Hexagonal ZrTiRe4 from first principles

This crystal was modelled from ZrRe2 (P63/mmc) by replacing 50% of the Zr by Ti in an ordered pattern.

How was it computed?
Our DFT code relaxed the cell in r2SCAN, with our DFT code's soft PAW datasets, plane waves to 500 eV, Gaussian smearing of 0.1 eV. A copy was also relaxed with PBEsol (our DFT code) and the machine-learned potential PET-OMat-S.

Computing times, on virtual CPUs of a shared Intel Xeon (Granite Rapids) server
Method | k-points | One run
r2SCAN (our DFT code) | 7×7×4 | 3.4 min on 1 CPU
r2SCAN (VASP) | 7×7×4 | not given
PBEsol (our DFT code) | 7×7×4 | 2 min on 1 CPU
revTPSS (VASP) | 7×7×4 | not given
PET-OMat-S | n/a | under 1 s on 1 CPU
One run is the wall time to compute the 12-atom cell from scratch, at fixed geometry with those k-points, plus any analysis of its bands, orbitals and charges, which differs between methods.

The density of states is a broadened average over interpolated bands, and can be 20% or more from the value at the Fermi level itself.

Where are the atoms?
The crystal is hexagonal (P63mc). Its primitive cell in POSCAR format:
ZrTiRe4
1.0
5.2194 0 0
-2.6097 4.5202 0
0 0 8.5239
Ti Zr Re
2 2 8
Direct
0.3333 0.6667 0.4382
0.6667 0.3333 0.9382
0.6667 0.3333 0.5609
0.3333 0.6667 0.0609
0.6562 0.8281 0.7503
0.3438 0.1719 0.2503
0.8281 0.1719 0.2503
0.1719 0.3438 0.7503
0.1719 0.8281 0.7503
0.8281 0.6562 0.2503
0 0 0.5001
0 0 0.0001

What does the calculation predict?
Property | Method and value
Formation energy (eV/atom) | r2SCAN gives −0.330, PBEsol gives −0.262, PET-OMat-S gives −0.299
Volume per atom (Å³) | r2SCAN gives 16.76, PBEsol gives 16.50, PET-OMat-S gives 17.01
Bulk modulus (GPa) | PBEsol gives 273, PET-OMat-S gives 252
Density of states within 0.4 eV of E_F (states/eV per atom) | r2SCAN gives 0.95, PBEsol gives 1.03
Shear modulus (GPa) | PBEsol gives 72, PET-OMat-S gives 59
Debye temperature from elasticity (K) | PBEsol gives 290, PET-OMat-S gives 266

It has no band gap in r2SCAN, and the states at the Fermi level are mainly Re d and Ti d.

What is known of its stability?
At 0 K, PBEsol finds no imaginary vibration at the zone centre. Its r2SCAN energy of mixing from ZrRe2 and TiRe2 in the P63/mmc structure is +5 meV/atom.